Sb4AsTe7 (P-3m1)

The starting structure is a calculated one from the Alexandria database (agm006075917).

Method
We optimised the atoms and lattice with plane-wave r2SCAN+D3(BJ) in our DFT code, keeping the symmetry. For comparison we relaxed it with rVV10 (our DFT code).

Computing times, on virtual CPUs of a shared AMD EPYC server
Method | k-points | One run
r2SCAN+D3(BJ) (our DFT code) | 8×8×2 | 79 s on 1 CPU
r2SCAN+D3(BJ) (VASP) | 8×8×2 | not given
rVV10 (our DFT code) | 8×8×2 | 56 s on 1 CPU
r2SCAN (our DFT code) | 8×8×2 | 43 s on 1 CPU
r2SCAN-L (VASP) | 8×8×2 | not given
sX-LDA (VASP) | 8×8×2 | not given
HSE06+D3(BJ) (our DFT code) | 8×8×2 | 35 s on 12 CPUs
One run is the wall time to compute the 12-atom cell from scratch, at fixed geometry with those k-points, plus any analysis of its bands, orbitals and charges, which differs between methods. sX-LDA (VASP) takes its exact exchange from every second k-point along each axis.

The density of states is a broadened average over interpolated bands, and can be 20% or more from the value at the Fermi level itself.

Properties
Formation energy (eV/atom): r2SCAN+D3(BJ) gives −0.058, rVV10 gives −0.062
Bulk modulus (GPa): rVV10 gives 37
Density of states within 0.4 eV of E_F (states/eV per atom): r2SCAN+D3(BJ) gives 0.37, rVV10 gives 0.40
Shear modulus (GPa): rVV10 gives 12

Stability
At 0 K, rVV10 finds no imaginary vibration at the zone centre.

Structure
The crystal is trigonal (P-3m1). Its primitive cell in POSCAR format:
Sb4AsTe7
1.0
4.3252 0 0
-2.1626 3.7457 0
0 0 23.2324
As Sb Te
1 4 7
Direct
0 0 0
0.3333 0.6667 0.1511
0.6667 0.3333 0.8489
0.3333 0.6667 0.4161
0.6667 0.3333 0.5839
0 0 0.5
0 0 0.2217
0 0 0.7783
0.3333 0.6667 0.6562
0.6667 0.3333 0.3438
0.3333 0.6667 0.9323
0.6667 0.3333 0.0677